Relaxed structures: MgZn2S2Se

Films of MgZn2S2Se with (100) faces were cut to different thicknesses. Each has the bulk's composition, and bare surfaces. Indices refer to the conventional cell of the ordered crystal (I-4m2). The in-plane lattice was held at the bulk's, and all atoms relaxed.

The (100) surface of MgZn2S2Se (I-4m2), 4.0 Å film, relaxed in PBE (GPAW):
12
Lattice="3.9781 0 0 0 16.8509 0 0 0 14.989" pbc="T T F"
Se 0 3.648 5.662
S 0 10.093 6.282
Zn 1.989 2.926 6.835
Mg 1.989 8.892 6.771
Zn 0 5.707 6.901
S 0 15.074 7.415
S 1.989 6.648 7.574
Zn 1.989 14.133 8.088
Mg 0 0.467 8.218
Zn 0 11.352 8.154
S 1.989 1.667 8.707
Se 1.989 12.073 9.327

The (100) surface of MgZn2S2Se (I-4m2), 6.0 Å film, relaxed in PBE (GPAW):
18
Lattice="3.9781 0 0 0 16.8509 0 0 0 16.9781" pbc="T T F"
Se 0 4.229 6.309
S 0 9.79 6.427
S 0 15.365 6.413
Mg 1.989 8.569 6.795
Zn 1.989 3.04 6.918
Zn 1.989 14.301 6.882
S 1.989 1.336 8.489
Zn 0 5.462 8.489
S 1.989 6.809 8.489
Zn 0 10.94 8.489
Se 1.989 12.457 8.489
Mg 0 16.701 8.489
Zn 1.989 3.04 10.06
Zn 1.989 14.301 10.096
Mg 1.989 8.569 10.183
S 0 9.79 10.551
S 0 15.365 10.565
Se 0 4.229 10.669

The (100) surface of MgZn2S2Se (I-4m2), 8.0 Å film, relaxed in PBE (GPAW):
24
Lattice="3.9781 0 0 0 16.8509 0 0 0 18.9671" pbc="T T F"
S 0 9.763 6.336
S 0 15.423 6.322
Se 0 4.186 6.381
Zn 1.989 14.389 6.843
Mg 1.989 8.613 6.917
Zn 1.989 3.064 7.134
Zn 0 11.071 8.238
Zn 0 5.525 8.445
Se 1.989 12.542 8.422
Mg 0 16.759 8.364
S 1.989 6.853 8.58
S 1.989 1.342 8.655
S 0 9.768 10.312
S 0 15.279 10.387
Se 0 4.116 10.545
Zn 1.989 13.95 10.522
Mg 1.989 8.334 10.603
Zn 1.989 2.646 10.729
Zn 0 11.49 11.833
Mg 0 0.188 12.05
Zn 0 5.963 12.124
S 1.989 1.338 12.632
S 1.989 6.997 12.645
Se 1.989 12.612 12.586
